Relaxed structures: Ni2Ge3Si

Hydrostatic pressure was applied to Ni2Ge3Si. The atoms and the lattice relaxed at each pressure.

Ni2Ge3Si (Aem2), relaxed in PBEsol (VASP):
{"group": "Aem2", "cell": {"a": 5.64, "b": 10.739, "c": 5.639}, "sites": [["Ge", "4a", 0, 0, 0.4923], ["Ge", "4b", 0.5, 0, 0.4977], ["Ge", "4c", 0.3974, 0.25, 0.1062], ["Ni", "8d", 0.2431, 0.1375, 0.7455], ["Si", "4c", 0.0847, 0.25, 0.4129]]}

Ni2Ge3Si (Aem2), at 1.5 GPa, relaxed in r2SCAN (VASP):
{"group": "Aem2", "cell": {"a": 5.637, "b": 10.709, "c": 5.635}, "sites": [["Ge", "4a", 0, 0, 0.489], ["Ge", "4b", 0.5, 0, 0.0026], ["Ge", "4c", 0.3976, 0.25, 0.1057], ["Ni", "8d", 0.2426, 0.1371, 0.7453], ["Si", "4c", 0.085, 0.25, 0.412]]}

Ni2Ge3Si (Aem2), at 1.5 GPa, relaxed in PBEsol (VASP):
{"group": "Aem2", "cell": {"a": 5.622, "b": 10.69, "c": 5.62}, "sites": [["Ge", "4a", 0, 0, 0.4924], ["Ge", "4b", 0.5, 0, 0.4976], ["Ge", "4c", 0.3972, 0.25, 0.1062], ["Ni", "8d", 0.2433, 0.1373, 0.7455], ["Si", "4c", 0.0848, 0.25, 0.4129]]}

Ni2Ge3Si (Aem2), at 3 GPa, relaxed in r2SCAN (VASP):
{"group": "Aem2", "cell": {"a": 5.62, "b": 10.662, "c": 5.617}, "sites": [["Ge", "4a", 0, 0, 0.4894], ["Ge", "4b", 0.5, 0, 0.0022], ["Ge", "4c", 0.3975, 0.25, 0.1058], ["Ni", "8d", 0.2427, 0.1369, 0.7453], ["Si", "4c", 0.085, 0.25, 0.412]]}

Ni2Ge3Si (Aem2), at 3 GPa, relaxed in PBEsol (VASP):
{"group": "Aem2", "cell": {"a": 5.604, "b": 10.644, "c": 5.603}, "sites": [["Ge", "4a", 0, 0, 0.4928], ["Ge", "4b", 0.5, 0, 0.4972], ["Ge", "4c", 0.3971, 0.25, 0.1063], ["Ni", "8d", 0.2434, 0.1371, 0.7455], ["Si", "4c", 0.0849, 0.25, 0.4128]]}

Ni2Ge3Si (Aem2), at 4.5 GPa, relaxed in r2SCAN (VASP):
{"group": "Aem2", "cell": {"a": 5.603, "b": 10.616, "c": 5.599}, "sites": [["Ge", "4a", 0, 0, 0.4896], ["Ge", "4b", 0.5, 0, 0.0018], ["Ge", "4c", 0.3975, 0.25, 0.1059], ["Ni", "8d", 0.2429, 0.1367, 0.7454], ["Si", "4c", 0.085, 0.25, 0.412]]}

Ni2Ge3Si (Aem2), at 4.5 GPa, relaxed in PBEsol (VASP):
{"group": "Aem2", "cell": {"a": 5.588, "b": 10.6, "c": 5.586}, "sites": [["Ge", "4a", 0, 0, 0.493], ["Ge", "4b", 0.5, 0, 0.4969], ["Ge", "4c", 0.397, 0.25, 0.1063], ["Ni", "8d", 0.2436, 0.1369, 0.7455], ["Si", "4c", 0.085, 0.25, 0.4127]]}

Ni2Ge3Si (Aem2), at 6 GPa, relaxed in r2SCAN (VASP):
{"group": "Aem2", "cell": {"a": 5.588, "b": 10.572, "c": 5.583}, "sites": [["Ge", "4a", 0, 0, 0.4899], ["Ge", "4b", 0.5, 0, 0.0014], ["Ge", "4c", 0.3974, 0.25, 0.106], ["Ni", "8d", 0.243, 0.1365, 0.7454], ["Si", "4c", 0.085, 0.25, 0.412]]}

Ni2Ge3Si (Aem2), at 6 GPa, relaxed in PBEsol (VASP):
{"group": "Aem2", "cell": {"a": 5.573, "b": 10.558, "c": 5.57}, "sites": [["Ge", "4a", 0, 0, 0.4932], ["Ge", "4b", 0.5, 0, 0.4966], ["Ge", "4c", 0.3969, 0.25, 0.1064], ["Ni", "8d", 0.2437, 0.1367, 0.7456], ["Si", "4c", 0.0851, 0.25, 0.4127]]}
